Relaxed structures: InSiTe3

The amount of Sr in InSiTe3 was varied, by putting it in place of one In atom in cells of 40 and 20 atoms. In each cell the atoms and the lattice relaxed.

Sr substituting for In in InSiTe3 (P-31m), 12.5% Sr, relaxed in r2SCAN+D3(BJ) (our DFT code):
{"group": "C2", "cell": {"a": 16.264, "b": 12.304, "c": 14.198, "beta": 116.16}, "sites": [["In", "2a", 0, 0.1656, 0], ["In", "2a", 0, 0.83, 0], ["In", "2b", 0, 0.8412, 0.5], ["In", "4c", 0.0017, 0.3315, 0.7478], ["In", "4c", 0.002, 0.6658, 0.253], ["Si", "4c", 0.0781, 0.9983, 0.2879], ["Si", "4c", 0.0791, 0.5003, 0.0397], ["Si", "4c", 0.0793, 0.5012, 0.5381], ["Si", "4c", 0.0809, 0.0003, 0.7934], ["Sr", "2b", 0, 0.1676, 0.5], ["Te", "4c", 0.1282, 0.6673, 0.9762], ["Te", "4c", 0.1287, 0.1688, 0.2305], ["Te", "4c", 0.1288, 0.6739, 0.4832], ["Te", "4c", 0.1292, 0.8295, 0.2284], ["Te", "4c", 0.1294, 0.3314, 0.9804], ["Te", "4c", 0.1295, 0.996, 0.9875], ["Te", "4c", 0.1303, 0.8317, 0.7322], ["Te", "4c", 0.1303, 0.5009, 0.7329], ["Te", "4c", 0.1311, 0.4986, 0.2342], ["Te", "4c", 0.1376, 0.3425, 0.477], ["Te", "4c", 0.1383, 0.9905, 0.482], ["Te", "4c", 0.1415, 0.1694, 0.7501]]}

Sr substituting for In in InSiTe3 (P-31m), 12.5% Sr, relaxed in rVV10 (our DFT code):
{"group": "C2", "cell": {"a": 16.187, "b": 12.533, "c": 14.456, "beta": 116.86}, "sites": [["In", "2a", 0, 0.1651, 0], ["In", "2a", 0, 0.8299, 0], ["In", "2b", 0, 0.8418, 0.5], ["In", "4c", 0.003, 0.3316, 0.7476], ["In", "4c", 0.0038, 0.6654, 0.2534], ["Si", "4c", 0.0796, 0.999, 0.2886], ["Si", "4c", 0.0811, 0.4993, 0.0403], ["Si", "4c", 0.0813, 0.5022, 0.5392], ["Si", "4c", 0.0833, 0.9997, 0.7945], ["Sr", "2b", 0, 0.1679, 0.5], ["Te", "4c", 0.1319, 0.666, 0.9777], ["Te", "4c", 0.133, 0.1688, 0.2333], ["Te", "4c", 0.1343, 0.6738, 0.4864], ["Te", "4c", 0.1344, 0.3313, 0.9827], ["Te", "4c", 0.1348, 0.9956, 0.9894], ["Te", "4c", 0.1349, 0.8313, 0.7355], ["Te", "4c", 0.1349, 0.8313, 0.2317], ["Te", "4c", 0.1358, 0.5022, 0.7347], ["Te", "4c", 0.1372, 0.4974, 0.236], ["Te", "4c", 0.1402, 0.3421, 0.4799], ["Te", "4c", 0.1415, 0.9932, 0.4835], ["Te", "4c", 0.1464, 0.1674, 0.7506]]}

Sr substituting for In in InSiTe3 (P-31m), 12.5% Sr, relaxed in HSE06+D3(BJ) (our DFT code):
{"group": "C2", "cell": {"a": 15.616, "b": 12.1, "c": 13.978, "beta": 116.95}, "sites": [["In", "2a", 0, 0.8425, 0], ["In", "2b", 0, 0.1657, 0.5], ["In", "2b", 0, 0.83, 0.5], ["In", "4c", 0.0024, 0.3316, 0.248], ["In", "4c", 0.0042, 0.6652, 0.7544], ["Si", "4c", 0.0818, 0.9989, 0.7901], ["Si", "4c", 0.0824, 0.5001, 0.541], ["Si", "4c", 0.0827, 0.5003, 0.04], ["Si", "4c", 0.0838, 0.0003, 0.2946], ["Sr", "2a", 0, 0.169, 0], ["Te", "4c", 0.1323, 0.6682, 0.4759], ["Te", "4c", 0.1344, 0.1705, 0.7328], ["Te", "4c", 0.1347, 0.8299, 0.2338], ["Te", "4c", 0.1348, 0.9963, 0.4912], ["Te", "4c", 0.1349, 0.6741, 0.986], ["Te", "4c", 0.1352, 0.3301, 0.4825], ["Te", "4c", 0.1357, 0.5014, 0.2371], ["Te", "4c", 0.1361, 0.829, 0.7317], ["Te", "4c", 0.1373, 0.4976, 0.7382], ["Te", "4c", 0.1431, 0.34, 0.979], ["Te", "4c", 0.1435, 0.9928, 0.987], ["Te", "4c", 0.148, 0.1701, 0.2516]]}

Sr substituting for In in InSiTe3 (P-31m), 25% Sr, relaxed in r2SCAN+D3(BJ) (our DFT code):
{"group": "P312", "cell": {"a": 7.127, "c": 14.599}, "sites": [["In", "1d", "1/3", "2/3", 0.5], ["In", "1e", "2/3", "1/3", 0], ["In", "1f", "2/3", "1/3", 0.5], ["Si", "2g", 0, 0, 0.0805], ["Si", "2g", 0, 0, 0.4209], ["Sr", "1c", "1/3", "2/3", 0], ["Te", "6l", 0.0015, 0.3384, 0.6294], ["Te", "6l", 0.3451, 0.0322, 0.1391]]}

Sr substituting for In in InSiTe3 (P-31m), 25% Sr, relaxed in rVV10 (our DFT code):
{"group": "P312", "cell": {"a": 7.249, "c": 14.476}, "sites": [["In", "1d", "1/3", "2/3", 0.5], ["In", "1e", "2/3", "1/3", 0], ["In", "1f", "2/3", "1/3", 0.5], ["Si", "2g", 0, 0, 0.0822], ["Si", "2g", 0, 0, 0.419], ["Sr", "1c", "1/3", "2/3", 0], ["Te", "6l", 0.0024, 0.3377, 0.6344], ["Te", "6l", 0.3433, 0.0283, 0.1428]]}

Sr substituting for In in InSiTe3 (P-31m), 25% Sr, relaxed in rev-vdW-DF2 (Quantum ESPRESSO):
{"group": "P312", "cell": {"a": 7.155, "c": 14.421}, "sites": [["In", "1d", "1/3", "2/3", 0.5], ["In", "1e", "2/3", "1/3", 0], ["In", "1f", "2/3", "1/3", 0.5], ["Si", "2g", 0, 0, 0.0822], ["Si", "2g", 0, 0, 0.4191], ["Sr", "1c", "1/3", "2/3", 0], ["Te", "6l", 0.0021, 0.3397, 0.6334], ["Te", "6l", 0.3457, 0.0294, 0.1424]]}

Sr substituting for In in InSiTe3 (P-31m), 25% Sr, relaxed in HSE06+D3(BJ) (our DFT code):
{"group": "P312", "cell": {"a": 7.016, "c": 13.928}, "sites": [["In", "1d", "1/3", "2/3", 0.5], ["In", "1e", "2/3", "1/3", 0], ["In", "1f", "2/3", "1/3", 0.5], ["Si", "2g", 0, 0, 0.0841], ["Si", "2g", 0, 0, 0.4176], ["Sr", "1c", "1/3", "2/3", 0], ["Te", "6l", 0.0031, 0.3418, 0.6349], ["Te", "6l", 0.347, 0.0303, 0.1449]]}
